Magnetic moments of KScNiF6 (Imma)

The starting structure is that of KNiCrF6 (Imma), with Cr replaced by Sc.

Method
VASP relaxed the atoms and the lattice in PBE+U, with PBE PAW potentials (F, K_sv, Sc_sv, Ni_pv), a 520 eV cutoff, Gaussian smearing of 0.05 eV, U = 6.2 eV on Ni d and 4×4×4 k-points along the computed cell's own vectors. r2SCAN was run once at that geometry, with no U, from the same starting spins. The spins are collinear and spin–orbit coupling is left out, so no moment has an orbital part. An atom's moment is the part within a sphere round it, so the atoms' moments needn't add up to the cell's. In a test, such moments on V to Ni lay typically 0.2 to 0.4 μB from measured ordered moments. In a test, a search of spin orders like the one below ended with antiparallel spins for three in four known antiferromagnets, and with parallel ones for seven in eight ferromagnets.

Computing times, on virtual CPUs of a shared Intel Xeon server
Method | k-points | Work | Runs | Total CPU time
PBE+U (VASP) | 4×4×4 | 1 cell of 18 atoms, relaxed | 5 | 3.1 h
r2SCAN (VASP) | 4×4×4 | 1 cell of 18 atoms, fixed geometry | 1 | 1.8 h
A total includes any relaxation, mostly from another method's geometry, and further runs for band edges, spin states, other properties or references, whose cells and meshes can differ.

A machine-learned potential finds that the relaxed structure, once disturbed, distorts and gains about 18 meV per atom or more. The PBE+U formation energy is against the pure elements, each relaxed by the same method but with no U on Ni. It includes the fitted corrections of Wang et al. (2021) that the Materials Project uses: −0.462 eV for each F and −2.541 eV for each Ni. In a test on known compounds, such values lay typically 0.05 eV per atom from measured enthalpies, and over 0.18 in one case of ten. It doesn't show whether the crystal is stable against other compounds.

Results
Property | Method and value
Net spin moment of the 18-atom cell | PBE+U gives 0.00 μB, r2SCAN gives 0.00 μB
Formation energy | PBE+U gives −3.371 eV/atom
Volume | PBE+U gives 16.75 Å³ per atom

In PBE+U the state given has antiparallel spins that cancel, and a gap at the computed k-points. Its spins started with sizes of 3 μB on Ni. The crystal was first relaxed from a start with parallel spins, and one other pattern of signs was then tried at that geometry. That lay 5 meV per atom of Ni below the first state, so it was relaxed in its turn and is the one given. The first had parallel spins, with a net moment of 4.00 μB for this cell. So small a difference leaves the true order open. The relaxation kept the symmetry of the atoms and their starting spins. Any distortions of under 0.02 Å were then averaged out.

Structure
The crystal is orthorhombic (Imma). Its 18-atom cell in POSCAR format:
KScNiF6
1.0
-3.6831 3.8387 5.3317
3.6831 -3.8387 5.3317
3.6831 3.8387 -5.3317
F K Sc Ni
12 2 2 2
Direct
0.8197 0.5697 0.25
0.4326 0.1826 0.25
0.82 0.1779 0.2385
0.4394 0.5815 0.2615
0.82 0.5815 0.6421
0.4394 0.1779 0.8579
0.1803 0.4303 0.75
0.5674 0.8174 0.75
0.18 0.8221 0.7615
0.5606 0.4185 0.7385
0.18 0.4185 0.3579
0.5606 0.8221 0.1421
0.8165 0.0665 0.75
0.1835 0.9335 0.25
0.5 0.5 0
0 0.5 0.5
0.5 0.5 0.5
0.5 0 0

Spin moments in μB, in the same order of atoms:
PBE+U: 0.00 0.00 −0.02 0.02 0.02 −0.02 0.00 0.00 −0.02 0.02 0.02 −0.02 0.00 0.00 0.00 0.00 1.84 −1.84
r2SCAN: 0.00 0.00 −0.03 0.03 0.03 −0.03 0.00 0.00 −0.03 0.03 0.03 −0.03 0.00 0.00 0.00 0.00 1.76 −1.76